Relaxed structures: SnSi2

Biaxial strain was applied to SnSi2 in the (001) plane. Positive strain is tensile. The atoms and the rest of the lattice relaxed, so that the only stress is the imposed one.

SnSi2 (I41/amd), -0.75% biaxial strain in the (001) plane, relaxed in r2SCAN (VASP):
{"group": "I4_1/amd", "origin": 2, "cell": {"a": 4.07, "c": 17.652}, "sites": [["Si", "8e", 0, 0.25, 0.2139], ["Sn", "4a", 0, 0.25, 0.875]]}

SnSi2 (I41/amd), -0.75% biaxial strain in the (001) plane, relaxed in PBEsol (VASP):
{"group": "I4_1/amd", "origin": 2, "cell": {"a": 4.062, "c": 17.595}, "sites": [["Si", "8e", 0, 0.25, 0.214], ["Sn", "4a", 0, 0.25, 0.875]]}

SnSi2 (I41/amd), -1.5% biaxial strain in the (001) plane, relaxed in r2SCAN (VASP):
{"group": "I4_1/amd", "origin": 2, "cell": {"a": 4.039, "c": 17.752}, "sites": [["Si", "8e", 0, 0.25, 0.214], ["Sn", "4a", 0, 0.25, 0.875]]}

SnSi2 (I41/amd), -1.5% biaxial strain in the (001) plane, relaxed in PBEsol (VASP):
{"group": "I4_1/amd", "origin": 2, "cell": {"a": 4.031, "c": 17.705}, "sites": [["Si", "8e", 0, 0.25, 0.214], ["Sn", "4a", 0, 0.25, 0.875]]}

SnSi2 (I41/amd), -2.25% biaxial strain in the (001) plane, relaxed in r2SCAN (VASP):
{"group": "I4_1/amd", "origin": 2, "cell": {"a": 4.008, "c": 17.852}, "sites": [["Si", "8e", 0, 0.25, 0.214], ["Sn", "4a", 0, 0.25, 0.875]]}

SnSi2 (I41/amd), -2.25% biaxial strain in the (001) plane, relaxed in PBEsol (VASP):
{"group": "I4_1/amd", "origin": 2, "cell": {"a": 4.0, "c": 17.812}, "sites": [["Si", "8e", 0, 0.25, 0.214], ["Sn", "4a", 0, 0.25, 0.875]]}

SnSi2 (I41/amd), -2.25% biaxial strain in the (001) plane, other dimensions held, relaxed in r2SCAN (VASP):
{"group": "I4_1/amd", "origin": 2, "cell": {"a": 4.008, "c": 17.55}, "sites": [["Si", "8e", 0, 0.25, 0.2141], ["Sn", "4a", 0, 0.25, 0.875]]}

SnSi2 (I41/amd), -2.25% biaxial strain in the (001) plane, other dimensions held, relaxed in PBEsol (VASP):
{"group": "I4_1/amd", "origin": 2, "cell": {"a": 4.0, "c": 17.484}, "sites": [["Si", "8e", 0, 0.25, 0.2141], ["Sn", "4a", 0, 0.25, 0.875]]}
